Crystal record: TiTaC (R3m)

The starting structure is that of Ti2C (R-3m), with 1/2 of the Ti replaced by Ta in one ordered arrangement.

How was it computed?
Structure relaxed by PBEsol in the program GPAW. Relaxed separately: the machine-learned potential PET-OMat-S.

Computing times, on virtual CPUs of a shared server
Method | k-points | One run
PBEsol (GPAW) | 15×15×15 | 7.9 min on 2 CPUs
PET-OMat-S | n/a | under 1 s on 1 CPU
One run is the wall time to compute the 3-atom cell from scratch, at fixed geometry with those k-points, plus any analysis of its bands, orbitals and charges, which differs between methods.

The density of states is a broadened average over interpolated bands, and can be 20% or more from the value at the Fermi level itself. The formation energy's elemental references include diamond-cubic C. The Fermi velocity is from interpolated bands, which at times puts it 10 to 20% too low.

Where are the atoms?
Trigonal, R3m (No. 160, hexagonal axes), with a = 3.086 Å, c = 14.483 Å
C 3a (0, 0, 0.4973)
Ti 3a (0, 0, 0.7542)
Ta 3a (0, 0, 0.2485)

What is known of its stability?
At 0 K, PET-OMat-S finds no imaginary vibration in a supercell of 24 atoms.

What does the calculation predict?
Property | PBEsol | PET-OMat-S
Formation energy (eV/atom) | −0.623 | −0.609
Volume per atom (Å³) | 13.27 | 13.64
Bulk modulus (GPa) | 199 | 173
Density of states at E_F (states/eV per atom) | 0.67 | n/a
Shear modulus (GPa) | 46 | 49
Mean Fermi velocity (10⁵ m/s) | 3.6 | n/a

It has no band gap in PBEsol, and the states at the Fermi level are mainly Ti d and Ta d.